Relaxed structures: Sn2GeSi

In Sn2GeSi, every Ge atom was replaced by C or Pb. Each began in the structure of Sn2GeSi, and the atoms and the lattice relaxed within its symmetry.

Sn2GeSi (P-6m2), relaxed in PBEsol+D3(BJ) (GPAW):
{"group": "P-6m2", "cell": {"a": 4.226, "c": 13.898}, "sites": [["Ge", "2g", 0, 0, 0.1657], ["Si", "2i", "2/3", "1/3", 0.4151], ["Sn", "2g", 0, 0, 0.3535], ["Sn", "2h", "1/3", "2/3", 0.1008]]}

Sn2GeSi (P-6m2), relaxed in TM (VASP):
{"group": "P-6m2", "cell": {"a": 4.253, "c": 13.977}, "sites": [["Ge", "2g", 0, 0, 0.1643], ["Si", "2i", "2/3", "1/3", 0.4154], ["Sn", "2g", 0, 0, 0.353], ["Sn", "2h", "1/3", "2/3", 0.1007]]}

Sn2GeSi (P-6m2), relaxed in r2SCAN+SOC (our DFT code):
{"group": "P-6m2", "cell": {"a": 4.28, "c": 14.088}, "sites": [["Ge", "2g", 0, 0, 0.1659], ["Si", "2i", "2/3", "1/3", 0.4156], ["Sn", "2g", 0, 0, 0.3535], ["Sn", "2h", "1/3", "2/3", 0.1012]]}

Sn2GeSi (P-6m2), relaxed in HSE12s (our DFT code):
{"group": "P-6m2", "cell": {"a": 4.275, "c": 14.058}, "sites": [["Ge", "2g", 0, 0, 0.1658], ["Si", "2i", "2/3", "1/3", 0.4155], ["Sn", "2g", 0, 0, 0.3538], ["Sn", "2h", "1/3", "2/3", 0.1011]]}

Sn2GeSi (P-6m2), relaxed in LDA (CP2K):
{"group": "P-6m2", "cell": {"a": 4.206, "c": 13.833}, "sites": [["Ge", "2g", 0, 0, 0.1651], ["Si", "2i", "2/3", "1/3", 0.4148], ["Sn", "2g", 0, 0, 0.3529], ["Sn", "2h", "1/3", "2/3", 0.1007]]}

Sn2CSi (P-6m2), relaxed in r2SCAN (our DFT code):
{"group": "P-6m2", "cell": {"a": 3.903, "c": 13.067}, "sites": [["C", "2g", 0, 0, 0.1602], ["Si", "2i", "2/3", "1/3", 0.4114], ["Sn", "2g", 0, 0, 0.3287], ["Sn", "2h", "1/3", "2/3", 0.1106]]}

Sn2CSi (P-6m2), relaxed in PBEsol (our DFT code):
{"group": "P-6m2", "cell": {"a": 3.869, "c": 13.083}, "sites": [["C", "2g", 0, 0, 0.1588], ["Si", "2i", "2/3", "1/3", 0.4121], ["Sn", "2g", 0, 0, 0.3262], ["Sn", "2h", "1/3", "2/3", 0.1096]]}

Sn2CSi (P-6m2), relaxed in r2SCAN+SOC (our DFT code):
{"group": "P-6m2", "cell": {"a": 3.902, "c": 13.066}, "sites": [["C", "2g", 0, 0, 0.1601], ["Si", "2i", "2/3", "1/3", 0.4114], ["Sn", "2g", 0, 0, 0.3286], ["Sn", "2h", "1/3", "2/3", 0.1105]]}

Sn2CSi (P-6m2), relaxed in HSE06 (our DFT code):
{"group": "P-6m2", "cell": {"a": 3.887, "c": 13.048}, "sites": [["C", "2g", 0, 0, 0.1598], ["Si", "2i", "2/3", "1/3", 0.4113], ["Sn", "2g", 0, 0, 0.3278], ["Sn", "2h", "1/3", "2/3", 0.1105]]}

Sn2CSi (P-6m2), relaxed in HSE12s (our DFT code):
{"group": "P-6m2", "cell": {"a": 3.88, "c": 13.03}, "sites": [["C", "2g", 0, 0, 0.1597], ["Si", "2i", "2/3", "1/3", 0.4113], ["Sn", "2g", 0, 0, 0.3277], ["Sn", "2h", "1/3", "2/3", 0.1105]]}

Sn2CSi (P-6m2), relaxed in LDA (CP2K):
{"group": "P-6m2", "cell": {"a": 3.823, "c": 12.853}, "sites": [["C", "2g", 0, 0, 0.1595], ["Si", "2i", "2/3", "1/3", 0.4108], ["Sn", "2g", 0, 0, 0.3277], ["Sn", "2h", "1/3", "2/3", 0.1088]]}

Sn2PbSi (P-6m2), relaxed in PBEsol (our DFT code):
{"group": "P-6m2", "cell": {"a": 4.457, "c": 14.887}, "sites": [["Pb", "2g", 0, 0, 0.1746], ["Si", "2i", "2/3", "1/3", 0.4199], ["Sn", "2g", 0, 0, 0.3692], ["Sn", "2h", "1/3", "2/3", 0.0943]]}

Sn2PbSi (P-6m2), relaxed in PBEsol+D3(BJ) (GPAW):
{"group": "P-6m2", "cell": {"a": 4.401, "c": 14.692}, "sites": [["Pb", "2g", 0, 0, 0.1743], ["Si", "2i", "2/3", "1/3", 0.4193], ["Sn", "2g", 0, 0, 0.3684], ["Sn", "2h", "1/3", "2/3", 0.0943]]}

Sn2PbSi (P-6m2), relaxed in r2SCAN+SOC (our DFT code):
{"group": "P-6m2", "cell": {"a": 4.478, "c": 14.907}, "sites": [["Pb", "2g", 0, 0, 0.1732], ["Si", "2i", "2/3", "1/3", 0.4197], ["Sn", "2g", 0, 0, 0.3677], ["Sn", "2h", "1/3", "2/3", 0.095]]}

Sn2PbSi (P-6m2), relaxed in HSE06 (our DFT code):
{"group": "P-6m2", "cell": {"a": 4.473, "c": 14.887}, "sites": [["Pb", "2g", 0, 0, 0.1719], ["Si", "2i", "2/3", "1/3", 0.4196], ["Sn", "2g", 0, 0, 0.3663], ["Sn", "2h", "1/3", "2/3", 0.0948]]}

Sn2PbSi (P-6m2), relaxed in HSE12s (our DFT code):
{"group": "P-6m2", "cell": {"a": 4.469, "c": 14.872}, "sites": [["Pb", "2g", 0, 0, 0.1719], ["Si", "2i", "2/3", "1/3", 0.4197], ["Sn", "2g", 0, 0, 0.3663], ["Sn", "2h", "1/3", "2/3", 0.0948]]}

Sn2PbSi (P-6m2), relaxed in LDA (CP2K):
{"group": "P-6m2", "cell": {"a": 4.377, "c": 14.519}, "sites": [["Pb", "2g", 0, 0, 0.1708], ["Si", "2i", "2/3", "1/3", 0.4185], ["Sn", "2g", 0, 0, 0.3648], ["Sn", "2h", "1/3", "2/3", 0.0952]]}

Sn2PbSi (P-6m2), held on the lattice of Sn2GeSi, relaxed in r2SCAN (our DFT code):
{"group": "P-6m2", "cell": {"a": 4.281, "c": 14.092}, "sites": [["Pb", "2g", 0, 0, 0.1747], ["Si", "2i", "2/3", "1/3", 0.4182], ["Sn", "2g", 0, 0, 0.3692], ["Sn", "2h", "1/3", "2/3", 0.0947]]}

Sn2PbSi (P-6m2), held on the lattice of Sn2GeSi, relaxed in PBEsol (our DFT code):
{"group": "P-6m2", "cell": {"a": 4.27, "c": 14.039}, "sites": [["Pb", "2g", 0, 0, 0.1769], ["Si", "2i", "2/3", "1/3", 0.418], ["Sn", "2g", 0, 0, 0.3722], ["Sn", "2h", "1/3", "2/3", 0.0948]]}

Sn2PbSi (P-6m2), held on the lattice of Sn2GeSi, relaxed in r2SCAN+SOC (our DFT code):
{"group": "P-6m2", "cell": {"a": 4.28, "c": 14.088}, "sites": [["Pb", "2g", 0, 0, 0.175], ["Si", "2i", "2/3", "1/3", 0.418], ["Sn", "2g", 0, 0, 0.3695], ["Sn", "2h", "1/3", "2/3", 0.095]]}

Sn2PbSi (P-6m2), held on the lattice of Sn2GeSi, relaxed in HSE06 (our DFT code):
{"group": "P-6m2", "cell": {"a": 4.278, "c": 14.07}, "sites": [["Pb", "2g", 0, 0, 0.1745], ["Si", "2i", "2/3", "1/3", 0.4181], ["Sn", "2g", 0, 0, 0.369], ["Sn", "2h", "1/3", "2/3", 0.0948]]}

Sn2PbSi (P-6m2), held on the lattice of Sn2GeSi, relaxed in HSE12s (our DFT code):
{"group": "P-6m2", "cell": {"a": 4.274, "c": 14.058}, "sites": [["Pb", "2g", 0, 0, 0.1744], ["Si", "2i", "2/3", "1/3", 0.4181], ["Sn", "2g", 0, 0, 0.369], ["Sn", "2h", "1/3", "2/3", 0.0949]]}

Sn2PbSi (P-6m2), held on the lattice of Sn2GeSi, relaxed in LDA (CP2K):
{"group": "P-6m2", "cell": {"a": 4.206, "c": 13.833}, "sites": [["Pb", "2g", 0, 0, 0.1719], ["Si", "2i", "2/3", "1/3", 0.4172], ["Sn", "2g", 0, 0, 0.3659], ["Sn", "2h", "1/3", "2/3", 0.0952]]}
